Relaxed structures: Pb6S2Se3Te

The amount of P in Pb6S2Se3Te was varied, by putting it in place of one S atom in cells of 48 and 24 atoms. In each cell the atoms and the lattice relaxed.

P substituting for S in Pb6S2Se3Te (C2/m), 12.5% P, relaxed in r2SCAN:
48
Lattice="7.4769 2.183 8.5057 -9.4838 6.5403 -0.0017 -2.0111 -8.7236 8.5034" pbc="T T T"
Te -9.47 6.534 0.016
Se -3.441 2.172 1.488
Pb -0.548 2.178 2.239
Pb -0.489 -2.177 2.255
S -6.934 4.381 2.859
Pb -4.063 0.049 3.53
Pb -4.102 4.421 3.588
Se -1.041 -0.01 4.27
Se -10.477 2.173 4.27
Se -0.98 4.357 4.275
Pb 2.161 0.027 4.882
Pb -7.407 2.206 4.939
S -4.56 -2.178 5.735
S -4.558 2.155 5.67
P -4.549 6.538 5.666
Pb -1.719 6.542 6.225
Pb -1.55 -2.182 6.264
Pb -1.522 2.177 6.267
Se 1.43 -2.235 7.064
Se -8.053 0.005 7.067
Se 1.426 2.199 7.079
Pb -5.083 0.008 7.649
Pb 4.413 2.109 7.596
Pb -5.074 4.457 7.605
Pb -5.1 -4.348 7.661
Te -1.98 -4.374 8.533
Te -1.998 -0.008 8.52
Te -1.993 4.356 8.528
Pb 1.107 4.412 9.226
Pb 1.102 -4.33 9.253
Pb -8.412 -2.155 9.313
Pb 1.076 0.044 9.349
Se -5.437 -2.197 9.961
Se 4.047 -0.012 9.963
Se -5.449 2.182 10.002
Pb -2.537 2.177 10.746
Pb -2.51 -2.185 10.752
S 0.554 -6.602 11.356
S 0.551 -2.167 11.364
S 0.534 2.095 11.37
Pb 3.404 -2.22 12.021
Pb -6.121 -0.038 12.091
Se -2.985 -0.01 12.782
Pb 0.083 0.022 13.392
Pb 0.054 -4.325 13.452
S 2.928 -4.37 14.173
Pb -3.56 2.176 14.765
Se -0.538 -2.231 15.591

P substituting for S in Pb6S2Se3Te (C2/m), 12.5% P, relaxed in PBEsol:
48
Lattice="7.3709 2.1547 8.3851 -9.3577 6.4602 0.0044 -1.9876 -8.6135 8.3879" pbc="T T T"
Se -3.382 2.152 1.419
Pb -0.445 -2.149 2.224
Pb -0.489 2.152 2.214
S -6.855 4.303 2.809
Pb -4.014 0.016 3.519
Pb -4.038 4.36 3.574
Se -1.021 -0.001 4.198
Se -10.341 2.154 4.207
Pb 2.104 0.004 4.859
Pb -7.312 2.153 4.859
S -4.488 -2.152 5.585
S -4.493 2.149 5.582
P -4.492 6.461 5.571
Pb -1.673 6.462 6.148
Pb -1.546 -2.151 6.172
Pb -1.536 2.153 6.172
Se 1.39 -2.156 6.97
Se -7.964 0 6.972
Se 1.389 2.158 6.972
Pb 4.341 2.085 7.528
Pb -5.017 4.376 7.536
Pb -5.048 -4.327 7.607
Pb -5.033 0.023 7.61
Te -1.966 -4.308 8.398
Te -11.332 -2.152 8.401
Te -1.976 -0.001 8.393
Te -1.972 4.309 8.399
Pb 1.079 -4.304 9.182
Pb -8.292 -2.165 9.171
Pb 1.068 0.007 9.185
Pb 1.082 4.312 9.169
Se -5.359 -2.153 9.803
Se 3.994 -0.002 9.812
Se -5.368 2.156 9.81
Pb -2.443 -2.154 10.608
Pb -2.47 2.153 10.601
S 0.514 -6.453 11.194
S 0.522 -2.149 11.2
S 0.506 2.149 11.198
Pb 3.352 -2.168 11.902
Pb -6.036 -0.049 11.959
Se -2.963 -4.304 12.593
Se -2.961 -0.001 12.593
Pb 0.047 -4.303 13.253
Pb 0.057 -0.004 13.257
S 2.882 -4.304 13.964
Pb -3.536 2.153 14.563
Se -0.578 -2.15 15.366

P substituting for S in Pb6S2Se3Te (C2/m), 25% P, relaxed in r2SCAN:
24
Lattice="0.002 -8.6913 0.0069 9.4885 2.1706 0.0231 -1.9883 -4.3519 8.4966" pbc="T T T"
Te 0.054 -8.691 0.034
Te 0.032 -4.357 0.023
Pb 3.109 -4.345 0.83
Pb 3.118 0.03 0.765
Se 6.081 -4.358 1.416
Se 6.073 -0.004 1.525
Pb 8.962 -4.354 2.278
Pb 8.957 0.001 2.263
S 2.561 -6.54 2.862
S 2.59 -2.189 2.873
Pb 5.398 -6.579 3.608
Pb 5.382 -2.102 3.594
Se 8.483 -6.534 4.301
Se -0.945 -4.348 4.285
Pb 2.127 -8.689 4.928
Pb 2.104 -4.332 4.942
P 4.964 -8.698 5.664
S 4.974 -4.361 5.695
Pb 7.781 -8.696 6.245
Pb 7.901 -4.351 6.275
Se 1.505 -10.88 7.091
Se 1.46 -6.541 7.076
Pb 4.413 -10.778 7.634
Pb 4.42 -6.6 7.641

P substituting for S in Pb6S2Se3Te (C2/m), 25% P, relaxed in PBEsol:
24
Lattice="-0.0102 -8.5773 0.0024 9.3638 2.1554 0.0208 -1.9704 -4.2934 8.3888" pbc="T T T"
Te 0.02 -4.282 0.014
Te 0.03 0.001 0.013
Pb 3.07 -4.3 0.817
Pb 3.08 0.011 0.778
Se 5.999 -4.283 1.401
Se 5.995 0.008 1.46
Pb -0.474 -6.437 2.224
Pb -0.475 -2.138 2.225
S 2.498 -6.435 2.821
S 2.519 -2.15 2.817
Pb 5.335 -6.486 3.572
Pb 5.325 -2.078 3.559
Se 8.358 -6.421 4.231
Se -0.963 -4.286 4.215
Pb 2.088 -8.583 4.876
Pb 2.066 -4.28 4.88
P 4.882 -8.577 5.584
S 4.886 -4.283 5.596
Pb 7.696 -8.565 6.174
Pb 7.789 -4.279 6.188
Se 1.414 -10.727 6.988
Se 1.402 -6.439 6.982
Pb 4.329 -10.648 7.558
Pb 4.346 -6.501 7.561
